Trigonal YBiSSe2 from first principles

The starting structure is that of Bi2Se3 (R-3m), with 1/3 of the Se replaced by S and 1/2 of the Bi replaced by Y in one ordered arrangement.

GPAW relaxed the cell in PBE+D3(BJ), with GPAW's PBE PAW data sets, plane waves to 500 eV, Gaussian smearing of 0.02 eV, D3(BJ) dispersion. That geometry also served for the hybrid HSE06@PBE (GPAW). A copy was also relaxed with the machine-learned potential PET-OMat-S+D3(BJ).

Computing times, on virtual CPUs of a shared server
Method | k-points | One run
PBE+D3(BJ) (GPAW) | 8×8×8 | 5.6 min on 2 CPUs
SCAN (GPAW) | 8×8×8 | 28 min on 2 CPUs
HSE06@PBE (GPAW) | 4×4×4 | 9.9 min on 2 CPUs
PET-OMat-S+D3(BJ) | n/a | under 1 s on 1 CPU
One run is the wall time to compute the 5-atom cell from scratch, at fixed geometry with those k-points, plus any analysis of its bands, orbitals and charges, which differs between methods.

Spin-orbit coupling is left out of the properties listed below, though the crystal holds Bi. The formation energy's elemental references include the S8 molecule.

The crystal is trigonal (R3m). Its primitive cell in JSON:
{"lattice_angstrom": [[2.0315, 3.5187, 0.0], [-2.0315, 3.5187, 0.0], [0.0, -2.3458, 9.3757]], "species": ["S", "Se", "Se", "Y", "Bi"], "fractional": [[0.2198, 0.2198, 0.6594], [0.9942, 0.9942, 0.9825], [0.7895, 0.7895, 0.3686], [0.5963, 0.5963, 0.7889], [0.4002, 0.4002, 0.2006]]}

At 0 K, local-orbital LDA in the program CP2K finds no imaginary vibration at the zone centre.

Method | Band gap (eV) | Formation energy (eV/atom) | Volume per atom (Å³) | Bulk modulus (GPa)
PBE+D3(BJ) | 1.18 | −1.233 | 26.81 | n/a
HSE06@PBE | 1.68 | n/a | n/a | n/a
PET-OMat-S+D3(BJ) | n/a | −1.222 | 26.87 | 31

In PBE+D3(BJ) the gap is direct; the valence edge is mainly Se p and S p; the conduction edge is mainly Bi p and Se s.